Ag3Ge (Pmmn)

This crystal was derived from Cu3Ge (Pmmn) by replacing Cu by Ag.

Method
The geometry is from r2SCAN (VASP, 500 eV cutoff) under symmetry constraints. Values from PBEsol (VASP) and the machine-learned potential PET-MAD-S 1.6 follow a separate relaxation.

Computing times, on virtual CPUs of a shared Intel Xeon server
Method | k-points | One run
r2SCAN (VASP) | 8×7×8 | 3.2 min on 8 CPUs
PBEsol (VASP) | 8×7×8 | 4.4 min on 1 CPU
PET-MAD-S 1.6 | n/a | under 1 s on 1 CPU
One run is the wall time to compute the 8-atom cell from scratch, at fixed geometry with those k-points, plus any analysis of its bands, orbitals and charges, which differs between methods.

Optical values are for the mean permittivity over polarisations, from direct transitions, broadened by 0.1 eV or more, and lack excitons, local fields and phonons. They have a k-mesh of their own (12×10×12), which can leave them a few per cent off. Free electrons have Gaussian fillings of 0.2 eV here, and an assumed damping of 0.1 eV. In tests on known metals, the reflectance of orange or red light was typically 5 points off, but up to 30 in coloured ones such as copper and gold. In tests on known crystals, the index and extinction at 193 nm were typically 0.1 off, and at times 0.6. The density of states is a broadened average over interpolated bands, and can be 20% or more from the value at the Fermi level itself.

Properties
Property | r2SCAN | PBEsol | PET-MAD-S 1.6
Formation energy (eV/atom) | 0.123 | 0.051 | 0.136
Volume per atom (Å³) | 17.36 | 16.76 | 17.33
Reflectance at 589 nm (%) | 62.4 | 65.1 | n/a
Refractive index at 589 nm | 3.35 | 3.05 | n/a
Extinction coefficient at 193 nm | 1.67 | 1.66 | n/a
Bulk modulus (GPa) | n/a | n/a | 95
Density of states within 0.4 eV of E_F (states/eV per atom) | 0.26 | 0.26 | n/a

It has no band gap in r2SCAN, and the states at the Fermi level are mainly Ag d, Ge p and Ag p.

Stability
At 0 K, PET-MAD-S 1.6 finds no imaginary vibration in a supercell of 64 atoms. In r2SCAN it is unstable against its elements.

Structure
The crystal is orthorhombic (Pmmn). Its primitive cell in fractional coordinates:
a, b, c = 4.714, 5.892, 5.001 Å; α, β, γ = 90°, 90°, 90°
Ag 0.5 0.5 0.1616
Ag 0 0 0.8384
Ag 0.5 0.2503 0.6673
Ag 0 0.2497 0.3327
Ag 0.5 0.7497 0.6673
Ag 0 0.7503 0.3327
Ge 0.5 0 0.1798
Ge 0 0.5 0.8202